Sn4CuAu3 (P-3m1)

This crystal was built from SnCu (P63/mmc) by replacing 75% of the Cu by Au in an ordered pattern. Its cell repeats the parent's along one axis only, so it is a superlattice, whose gap and energy can be far from those of a well-mixed alloy.

Method
VASP relaxed the cell in PBE, with PBE PAW potentials (Cu, Sn_d, Au), a 500 eV cutoff, Gaussian smearing of 0.1 eV. A copy was also relaxed with the machine-learned potential PET-MAD-S 1.6.

Computing times, on virtual CPUs of a shared server
Method | k-points | One run
PBE (VASP) | 9×9×4 | 3.3 min on 2 CPUs
r2SCAN (VASP) | 9×9×4 | 5.8 min on 4 CPUs
PET-MAD-S 1.6 | n/a | under 1 s on 1 CPU
One run is the wall time to compute the 8-atom cell from scratch, at fixed geometry with those k-points, plus any analysis of its bands, orbitals and charges, which differs between methods.

The density of states is a broadened average over interpolated bands, and can be 20% or more from the value at the Fermi level itself.

Structure
The crystal is trigonal (P-3m1). Its primitive cell in extended XYZ format, in Å:
8
Lattice="4.3638 0 0 -2.1819 3.7792 0 0 0 10.9871" pbc="T T T"
Au 0 0 0.121
Au 0 0 5.373
Au 0 0 8.24
Cu 0 0 2.747
Sn 0 2.519 1.531
Sn 0 2.519 6.819
Sn 2.182 1.26 3.962
Sn 2.182 1.26 9.662

Properties
Property | PBE | PET-MAD-S 1.6
Formation energy (eV/atom) | −0.156 | −0.095
Volume per atom (Å³) | 22.65 | 21.86
Bulk modulus (GPa) | n/a | 80
Density of states within 0.4 eV of E_F (states/eV per atom) | 0.37 | n/a

It has no band gap in PBE.

Stability
At 0 K, PET-MAD-S 1.6 finds no imaginary vibration in a supercell of 32 atoms.